Relaxed structures: GaBP2

In GaBP2, every Ga atom was replaced by Al or In. Each began in the structure of GaBP2, and the atoms and the lattice relaxed within its symmetry.

GaBP2 (P-6m2), unstable to distortion according to a learned potential, relaxed in rVV10 (VASP):
{"group": "P-6m2", "cell": {"a": 3.636, "c": 7.398}, "sites": [["B", "1b", 0, 0, 0.5], ["Ga", "1a", 0, 0, 0], ["P", "1d", "1/3", "2/3", 0.5], ["P", "1e", "2/3", "1/3", 0]]}

AlBP2 (P-6m2), unstable to distortion according to a learned potential, relaxed in rVV10 (VASP):
{"group": "P-6m2", "cell": {"a": 3.651, "c": 7.409}, "sites": [["Al", "1a", 0, 0, 0], ["B", "1b", 0, 0, 0.5], ["P", "1d", "1/3", "2/3", 0.5], ["P", "1e", "2/3", "1/3", 0]]}

InBP2 (P-6m2), unstable to distortion according to a learned potential, relaxed in rVV10 (VASP):
{"group": "P-6m2", "cell": {"a": 3.915, "c": 7.257}, "sites": [["B", "1b", 0, 0, 0.5], ["In", "1a", 0, 0, 0], ["P", "1d", "1/3", "2/3", 0.5], ["P", "1e", "2/3", "1/3", 0]]}

InBP2 (P-6m2), held on the lattice of GaBP2, relaxed in rVV10 (VASP):
{"group": "P-6m2", "cell": {"a": 3.636, "c": 7.405}, "sites": [["B", "1b", 0, 0, 0.5], ["In", "1a", 0, 0, 0], ["P", "1d", "1/3", "2/3", 0.5], ["P", "1e", "2/3", "1/3", 0]]}
